Relaxed structures: Ga2PAs

The amount of Si in Ga2PAs was varied, by putting it in place of one P atom (site 2 of 2) in cells of 32 and 16 atoms. In each cell the atoms and the lattice relaxed.

Ga2PAs (R3m), relaxed in PBE (VASP):
{"group": "R3m", "cell": {"a": 3.978, "c": 38.972}, "sites": [["As", "3a", 0, 0, 0.4388], ["As", "3a", 0, 0, 0.6863], ["Ga", "3a", 0, 0, 0.25], ["Ga", "3a", 0, 0, 0.5025], ["Ga", "3a", 0, 0, 0.75], ["Ga", "3a", 0, 0, 0.9974], ["P", "3a", 0, 0, 0.1887], ["P", "3a", 0, 0, 0.9363]]}

Si substituting for P (site 2 of 2) in Ga2PAs (R3m), 12.5% Si, relaxed in PBE (VASP):
{"group": "R3m", "cell": {"a": 7.958, "c": 39.168}, "sites": [["As", "3a", 0, 0, 0.4391], ["As", "3a", 0, 0, 0.6864], ["As", "9b", 0.0026, 0.5013, 0.4391], ["As", "9b", 0.1667, 0.3334, 0.0198], ["Ga", "3a", 0, 0, 0.2496], ["Ga", "3a", 0, 0, 0.5031], ["Ga", "3a", 0, 0, 0.749], ["Ga", "3a", 0, 0, 0.9969], ["Ga", "9b", 0.0008, 0.5004, 0.7499], ["Ga", "9b", 0.001, 0.5005, 0.2498], ["Ga", "9b", 0.167, 0.334, 0.3304], ["Ga", "9b", 0.1676, 0.3351, 0.8362], ["P", "3a", 0, 0, 0.9361], ["P", "9b", 0.1667, 0.3335, 0.27], ["P", "9b", 0.1675, 0.335, 0.5219], ["Si", "3a", 0, 0, 0.1888]]}

Si substituting for P (site 2 of 2) in Ga2PAs (R3m), 25% Si, relaxed in PBE (VASP):
16
Lattice="-3.9804 0 0 1.9902 -3.4471 0 -1.9902 -1.149 26.2299" pbc="T T T"
As 0 -2.298 0.835
Ga 0 -2.298 3.307
As -1.99 -1.149 4.181
Ga -1.99 -1.149 6.668
P -1.99 -3.447 7.427
Ga -1.99 -3.447 9.819
P 0 -2.298 10.58
Ga 0 -2.298 12.968
As -1.99 -1.149 13.835
Ga -1.99 -1.149 16.323
As -1.99 -3.447 17.204
Ga -1.99 -3.447 19.688
Si -3.98 -2.298 20.572
Ga -3.98 -2.298 23.006
P -1.99 -1.149 23.809
Ga -1.99 -1.149 26.172
